Relaxed structures: Mg3ZnSe4

Shear strain was applied to Mg3ZnSe4 between [0001] and [1-100]. The strain is the decrease of the right angle between them, in hundredths of a radian. Indices refer to the conventional cell of the ordered crystal (R-3m). On the cubic axes of the simpler crystal in which Mg and Zn aren't told apart, [0001] is of the type <111> and [1-100] is of the type <211>. Only the atoms relaxed in the strained cells.

Mg3ZnSe4 (R-3m), +2.25% shear strain between [0001] and [1-100], relaxed in PBEsol (VASP):
{"group": "C2/m", "cell": {"a": 6.623, "b": 3.823, "c": 12.631, "beta": 98.77}, "sites": [["Mg", "2d", 0, 0.5, 0.5], ["Mg", "4i", 0.2498, 0, 0.7527], ["Se", "4i", 0.123, 0.5, 0.8815], ["Se", "4i", 0.1249, 0, 0.3735], ["Zn", "2a", 0, 0, 0]]}

Mg3ZnSe4 (R-3m), +4.5% shear strain between [0001] and [1-100], relaxed in PBEsol (VASP):
{"group": "C2/m", "cell": {"a": 6.624, "b": 3.823, "c": 12.584, "beta": 97.52}, "sites": [["Mg", "2d", 0, 0.5, 0.5], ["Mg", "4i", 0.2491, 0, 0.7527], ["Se", "4i", 0.12, 0.5, 0.8812], ["Se", "4i", 0.1251, 0, 0.3736], ["Zn", "2a", 0, 0, 0]]}

Mg3ZnSe4 (R-3m), +6.75% shear strain between [0001] and [1-100], relaxed in PBEsol (VASP):
{"group": "C2/m", "cell": {"a": 6.626, "b": 3.823, "c": 12.538, "beta": 96.26}, "sites": [["Mg", "2d", 0, 0.5, 0.5], ["Mg", "4i", 0.2485, 0, 0.7526], ["Se", "4i", 0.1173, 0.5, 0.8808], ["Se", "4i", 0.1254, 0, 0.3736], ["Zn", "2a", 0, 0, 0]]}
